Relaxed structures: Ni3AuCu2Sn2

In Ni3AuCu2Sn2, every Sn atom was replaced by In, Sb or Bi. Each began in the structure of Ni3AuCu2Sn2, and the atoms and the lattice relaxed within its symmetry.

Ni3AuCu2In2 (Amm2), relaxed in PBEsol (VASP):
{"group": "Amm2", "cell": {"a": 4.326, "b": 5.515, "c": 9.24}, "sites": [["Au", "2b", 0.5, 0, 0.162], ["Cu", "4e", 0.5, 0.2267, 0.9162], ["In", "2a", 0, 0, 0.3452], ["In", "2b", 0.5, 0, 0.6604], ["Ni", "2a", 0, 0, 0.8393], ["Ni", "4d", 0, 0.2426, 0.0804]]}

Ni3AuCu2Sb2 (Amm2), relaxed in PBEsol (VASP):
{"group": "Amm2", "cell": {"a": 4.17, "b": 5.767, "c": 9.463}, "sites": [["Au", "2b", 0.5, 0, 0.1591], ["Cu", "4e", 0.5, 0.2174, 0.9185], ["Ni", "2a", 0, 0, 0.8353], ["Ni", "4d", 0, 0.2374, 0.5781], ["Sb", "2a", 0, 0, 0.3477], ["Sb", "2b", 0.5, 0, 0.6648]]}

Ni3AuCu2Bi2 (Amm2), unstable to distortion according to a learned potential, relaxed in PBEsol (VASP):
{"group": "Amm2", "cell": {"a": 4.202, "b": 6.069, "c": 9.697}, "sites": [["Au", "2b", 0.5, 0, 0.16], ["Bi", "2a", 0, 0, 0.3538], ["Bi", "2b", 0.5, 0, 0.66], ["Cu", "4e", 0.5, 0.2014, 0.9218], ["Ni", "2a", 0, 0, 0.8414], ["Ni", "4d", 0, 0.2233, 0.0706]]}

Ni3AuCu2Bi2 (Amm2), held on the lattice of Ni3AuCu2Sn2, relaxed in r2SCAN (VASP):
{"group": "Amm2", "cell": {"a": 4.289, "b": 5.63, "c": 9.367}, "sites": [["Au", "2b", 0.5, 0, 0.1574], ["Bi", "2a", 0, 0, 0.3474], ["Bi", "2b", 0.5, 0, 0.6616], ["Cu", "4e", 0.5, 0.2157, 0.9186], ["Ni", "2a", 0, 0, 0.8402], ["Ni", "4d", 0, 0.2389, 0.0781]]}

Ni3AuCu2Bi2 (Amm2), held on the lattice of Ni3AuCu2Sn2, relaxed in PBEsol (VASP):
{"group": "Amm2", "cell": {"a": 4.268, "b": 5.596, "c": 9.32}, "sites": [["Au", "2b", 0.5, 0, 0.1574], ["Bi", "2a", 0, 0, 0.3475], ["Bi", "2b", 0.5, 0, 0.6613], ["Cu", "4e", 0.5, 0.2168, 0.9182], ["Ni", "2a", 0, 0, 0.8399], ["Ni", "4d", 0, 0.2384, 0.0787]]}
